Relaxed structures: SrCa2Pt9

In SrCa2Pt9, one Ca atom in 6 was replaced by Mg or Hf. All runs used one cell of 36 atoms, in which the atoms and the lattice relaxed.

SrCa2Pt9 (C2/m), relaxed in r2SCAN:
{"group": "C2/m", "cell": {"a": 9.384, "b": 5.419, "c": 9.33, "beta": 109.58}, "sites": [["Ca", "4i", 0.1414, 0, 0.4241], ["Pt", "2d", 0, 0.5, 0.5], ["Pt", "4i", 0.086, 0.5, 0.2538], ["Pt", "4i", 0.1682, 0.5, 0.0043], ["Pt", "8j", 0.1661, 0.2479, 0.7461], ["Sr", "2a", 0, 0, 0]]}

SrCa2Pt9 (C2/m), relaxed in PBEsol:
{"group": "C2/m", "cell": {"a": 9.322, "b": 5.383, "c": 9.273, "beta": 109.57}, "sites": [["Ca", "4i", 0.1414, 0, 0.4242], ["Pt", "2d", 0, 0.5, 0.5], ["Pt", "4i", 0.0858, 0.5, 0.2533], ["Pt", "4i", 0.1679, 0.5, 0.0033], ["Pt", "8j", 0.1662, 0.248, 0.7467], ["Sr", "2a", 0, 0, 0]]}

SrCa2Pt9 (C2/m), relaxed in HSE06:
{"group": "C2/m", "cell": {"a": 9.374, "b": 5.414, "c": 9.326, "beta": 109.58}, "sites": [["Ca", "4i", 0.1413, 0, 0.4239], ["Pt", "2d", 0, 0.5, 0.5], ["Pt", "4i", 0.0862, 0.5, 0.2545], ["Pt", "4i", 0.1682, 0.5, 0.0047], ["Pt", "8j", 0.1659, 0.2478, 0.7455], ["Sr", "2a", 0, 0, 0]]}

Mg substituting for Ca in SrCa2Pt9 (C2/m), 1 in 6, relaxed in r2SCAN:
36
Lattice="2.7028 -1.5605 -8.7655 -8.1114 -4.6828 -0.0007 -0.0003 9.3661 -0.0007" pbc="T T T"
Sr -2.699 -1.58 -8.762
Sr 0.019 3.128 -8.762
Sr 2.679 -1.547 -8.734
Pt -5.361 0.039 -8.735
Pt -0.034 0.02 -8.728
Pt -2.714 4.623 -8.735
Pt -5.41 -1.544 -6.557
Pt -1.368 5.457 -6.557
Pt -4.064 -3.943 -6.53
Pt 0.037 -1.545 -6.527
Pt 1.357 0.74 -6.527
Pt -4.09 0.813 -6.504
Pt -1.348 0.778 -6.537
Pt -2.749 3.135 -6.504
Pt 1.383 5.491 -6.53
Mg -5.414 3.126 -5.081
Ca -2.704 -1.563 -5.049
Ca 0.001 3.123 -5.049
Pt -5.406 -3.139 -4.39
Pt -2.722 1.571 -4.367
Pt 0.015 6.251 -4.39
Ca -5.406 0.03 -3.735
Ca 0.022 -0.013 -3.733
Ca -2.729 4.666 -3.735
Pt -6.742 2.35 -2.253
Pt -5.406 4.664 -2.253
Pt -6.764 -2.327 -2.23
Pt -4.048 -2.329 -2.227
Pt -2.695 -0.015 -2.217
Pt -1.335 2.341 -2.217
Pt -4.072 2.351 -2.23
Pt -0.007 4.67 -2.227
Pt -1.366 7.021 -2.23
Pt -8.099 -1.558 -0.036
Pt -5.423 3.131 -0.034
Pt -2.701 7.793 -0.036

Mg substituting for Ca in SrCa2Pt9 (C2/m), 1 in 6, relaxed in PBEsol:
36
Lattice="2.6857 -1.5506 -8.715 -8.0603 -4.6535 -0.0007 -0.0001 9.3071 -0.0007" pbc="T T T"
Sr -2.684 -1.568 -8.71
Sr 2.667 -1.54 -8.677
Pt -5.334 0.033 -8.693
Pt -0.029 0.017 -8.687
Sr 0.016 3.108 -8.71
Pt -2.695 4.603 -8.693
Pt -4.036 -3.914 -6.5
Pt -5.376 -1.535 -6.523
Pt 0.033 -1.536 -6.497
Pt 1.347 0.74 -6.497
Pt -4.061 0.802 -6.477
Pt -1.338 0.773 -6.505
Pt -2.725 3.115 -6.477
Pt -1.359 5.423 -6.523
Pt 1.372 5.452 -6.5
Ca -2.687 -1.553 -5.021
Mg -5.379 3.105 -5.028
Ca 0.001 3.103 -5.021
Pt -5.372 -3.118 -4.365
Pt 0.014 6.212 -4.365
Pt -2.704 1.561 -4.346
Ca -5.372 0.026 -3.714
Ca 0.019 -0.011 -3.71
Ca -2.708 4.64 -3.714
Pt -6.722 -2.314 -2.211
Pt -4.022 -2.315 -2.209
Pt -2.679 -0.014 -2.202
Pt -6.701 2.335 -2.234
Pt -4.046 2.336 -2.216
Pt -1.328 2.327 -2.202
Pt -5.373 4.636 -2.234
Pt -0.006 4.641 -2.209
Pt -1.357 6.979 -2.211
Pt -2.683 -1.559 -0.028
Pt -5.386 3.11 -0.027
Pt 0.008 3.103 -0.028

Mg substituting for Ca in SrCa2Pt9 (C2/m), 1 in 6, relaxed in HSE06:
36
Lattice="2.701 -1.5594 -8.7603 -8.1028 -4.6779 0 -0.0002 9.3561 0" pbc="T T T"
Sr -2.695 -1.58 -8.755
Sr 0.021 3.124 -8.755
Sr 2.676 -1.545 -8.718
Pt -5.353 0.044 -8.726
Pt -0.034 0.019 -8.72
Pt -2.714 4.614 -8.726
Pt -4.059 -3.941 -6.52
Pt -5.404 -1.541 -6.55
Pt 0.042 -1.544 -6.517
Pt 1.358 0.736 -6.517
Pt -4.085 0.813 -6.495
Pt -1.345 0.777 -6.53
Pt -2.747 3.131 -6.495
Pt -1.367 5.451 -6.55
Pt 1.384 5.486 -6.52
Ca -2.701 -1.561 -5.05
Mg -5.406 3.121 -5.061
Ca 0.002 3.12 -5.05
Pt -5.399 -3.137 -4.388
Pt -2.721 1.571 -4.365
Pt 0.017 6.245 -4.388
Ca -5.4 0.03 -3.733
Ca 0.023 -0.013 -3.729
Ca -2.726 4.661 -3.733
Pt -6.734 2.348 -2.257
Pt -5.4 4.658 -2.257
Pt -6.756 -2.323 -2.233
Pt -4.044 -2.325 -2.23
Pt -2.691 -0.016 -2.221
Pt -4.068 2.349 -2.235
Pt -1.332 2.338 -2.221
Pt -0.008 4.664 -2.23
Pt -1.366 7.013 -2.233
Pt -8.089 -1.558 -0.039
Pt -5.418 3.128 -0.038
Pt -2.695 7.784 -0.039

Hf substituting for Ca in SrCa2Pt9 (C2/m), 1 in 6, relaxed in r2SCAN:
36
Lattice="2.7004 -1.5591 -8.7587 -8.1151 -4.6839 -0.0031 -0.0012 9.3698 -0.0031" pbc="T T T"
Pt -5.357 0.042 -8.732
Pt -0.042 0.024 -8.716
Pt -2.715 4.618 -8.732
Pt -4.085 -3.979 -6.516
Pt -5.415 -1.538 -6.548
Pt 0.076 -1.541 -6.508
Pt 1.372 0.704 -6.508
Pt -1.358 0.784 -6.527
Pt -4.119 0.851 -6.486
Pt -2.796 3.142 -6.486
Pt -1.375 5.459 -6.548
Pt 1.403 5.527 -6.516
Hf -5.429 3.135 -5.081
Ca -2.708 -1.563 -5.05
Ca -0.001 3.127 -5.05
Pt -5.404 -3.145 -4.389
Pt -2.75 1.588 -4.355
Pt 0.022 6.252 -4.389
Ca -5.407 -0.03 -3.709
Ca -0.041 0.024 -3.723
Ca -2.677 4.698 -3.709
Pt -6.729 2.358 -2.313
Pt -5.407 4.648 -2.313
Pt -6.772 -2.343 -2.229
Pt -4.044 -2.345 -2.217
Pt -2.708 -0.016 -2.211
Pt -4.079 2.355 -2.241
Pt -1.34 2.353 -2.211
Pt 0.009 4.675 -2.217
Pt -1.357 7.037 -2.229
Sr -0.027 0.016 -0.057
Pt -8.098 -1.552 -0.028
Sr -5.401 -0.017 -0.012
Pt -5.443 3.143 -0.042
Sr -2.686 4.686 -0.012
Pt -2.705 7.789 -0.028

Hf substituting for Ca in SrCa2Pt9 (C2/m), 1 in 6, relaxed in PBEsol:
36
Lattice="2.6856 -1.5506 -8.7063 -8.0635 -4.6551 -0.0014 -0.0003 9.3108 -0.0014" pbc="T T T"
Pt -5.335 0.031 -8.685
Pt -0.033 0.019 -8.674
Pt -2.695 4.604 -8.685
Pt -4.055 -3.952 -6.48
Pt -5.377 -1.533 -6.508
Pt 0.072 -1.533 -6.476
Pt 1.364 0.704 -6.476
Pt -4.086 0.837 -6.459
Pt -1.344 0.776 -6.491
Pt -2.768 3.12 -6.459
Pt -1.361 5.424 -6.508
Pt 1.395 5.487 -6.48
Ca -2.689 -1.553 -5.019
Hf -5.386 3.11 -5.037
Ca 0.001 3.105 -5.019
Pt -5.37 -3.134 -4.359
Pt 0.029 6.218 -4.359
Pt -2.732 1.577 -4.335
Ca -5.373 -0.031 -3.686
Ca -0.036 0.021 -3.698
Ca -2.659 4.668 -3.686
Pt -6.689 2.343 -2.277
Pt -5.374 4.622 -2.277
Pt -6.731 -2.329 -2.209
Pt -4.018 -2.33 -2.199
Pt -2.692 -0.014 -2.197
Pt -4.055 2.341 -2.229
Pt -1.334 2.339 -2.197
Pt 0.009 4.645 -2.199
Pt -1.348 6.993 -2.209
Pt -8.053 -1.548 -0.019
Sr -5.371 -0.014 -0.01
Sr -0.019 0.011 -0.049
Pt -5.397 3.116 -0.029
Sr -2.673 4.658 -0.01
Pt -2.686 7.748 -0.019

Hf substituting for Ca in SrCa2Pt9 (C2/m), 1 in 6, relaxed in HSE06:
36
Lattice="2.696 -1.5566 -8.7579 -8.105 -4.6782 -0.0037 -0.001 9.3582 -0.0037" pbc="T T T"
Pt -5.351 0.044 -8.727
Pt -0.043 0.025 -8.71
Pt -2.713 4.612 -8.727
Pt -4.082 -3.976 -6.509
Pt -5.409 -1.536 -6.542
Pt 0.078 -1.539 -6.502
Pt 1.372 0.702 -6.502
Pt -1.357 0.784 -6.521
Pt -4.116 0.851 -6.478
Pt -2.795 3.139 -6.478
Pt -1.375 5.452 -6.542
Pt 1.403 5.523 -6.509
Ca -2.705 -1.561 -5.052
Hf -5.423 3.131 -5.087
Ca -0.001 3.123 -5.052
Pt -5.397 -3.145 -4.39
Pt -2.752 1.589 -4.354
Pt 0.025 6.246 -4.39
Ca -5.4 -0.032 -3.707
Ca -0.044 0.025 -3.723
Ca -2.672 4.693 -3.707
Pt -6.718 2.356 -2.321
Pt -5.4 4.64 -2.321
Pt -6.765 -2.341 -2.237
Pt -4.041 -2.343 -2.221
Pt -2.706 -0.017 -2.217
Pt -4.075 2.353 -2.243
Pt -1.338 2.352 -2.217
Pt 0.009 4.671 -2.221
Pt -1.356 7.029 -2.237
Sr -0.029 0.017 -0.058
Pt -8.084 -1.549 -0.034
Sr -5.393 -0.017 -0.012
Pt -5.442 3.142 -0.046
Sr -2.682 4.679 -0.012
Pt -2.7 7.776 -0.034
